Computed properties of Y6AsSb5 (C2/m)

The starting structure is a calculated one from the Alexandria database (agm006121367).

How was it computed?
VASP relaxed the cell in r2SCAN, with PBE PAW potentials (As, Y_sv, Sb), a 450 eV cutoff, Gaussian smearing of 0.1 eV. That geometry also served for TM (VASP). A copy was also relaxed with PBEsol (GPAW) and the machine-learned potential SevenNet-l3i5.

Computing times, on virtual CPUs of a shared AMD EPYC server
Method | k-points | One run
r2SCAN (VASP) | 5×5×5 | not given
r2SCAN (GPAW) | 5×5×5 | 20 min on 8 CPUs
PBEsol (GPAW) | 5×5×5 | 6.6 min on 8 CPUs
TM (VASP) | 5×5×5 | not given
HSE06 (VASP) | 6×6×6 | not given
SevenNet-l3i5 | n/a | under 1 s on 1 CPU
One run is the wall time to compute the 12-atom cell from scratch, at fixed geometry with those k-points, plus any analysis of its bands, orbitals and charges, which differs between methods. HSE06 (VASP) takes its exact exchange from every second k-point along each axis.

TM is Tao and Mo's meta-GGA, which comes from an expansion of the density matrix. The density of states is a broadened average over interpolated bands, and can be 20% or more from the value at the Fermi level itself.

Where are the atoms?
{"space_group": "C2/m (No. 12)", "abc_angstrom": [7.535, 13.037, 7.531], "angles": [90, 109.46, 90], "sites": [["As", "2d", 0, 0.5, 0.5], ["Y", "4i", 0.7402, 0, 0.2539], ["Y", "8j", 0.2579, 0.1612, 0.2569], ["Sb", "2a", 0, 0, 0], ["Sb", "4g", 0, 0.3299, 0], ["Sb", "4h", 0, 0.1661, 0.5]]}

What does the calculation predict?
Method | Formation energy (eV/atom) | Volume per atom (Å³) | Bulk modulus (GPa) | Density of states within 0.4 eV of E_F (states/eV per atom)
r2SCAN | −1.467 | 29.06 | n/a | 0.12
PBEsol | −1.265 | 27.67 | n/a | 0.17
SevenNet-l3i5 | −1.210 | 29.14 | 62 | n/a
TM | n/a | n/a | n/a | 0.16

It has no band gap in r2SCAN, and the states at the Fermi level are mainly Y d and Sb p. It has none in HSE06 either.

What is known of its stability?
At 0 K, SevenNet-l3i5 finds no imaginary vibration at the zone centre.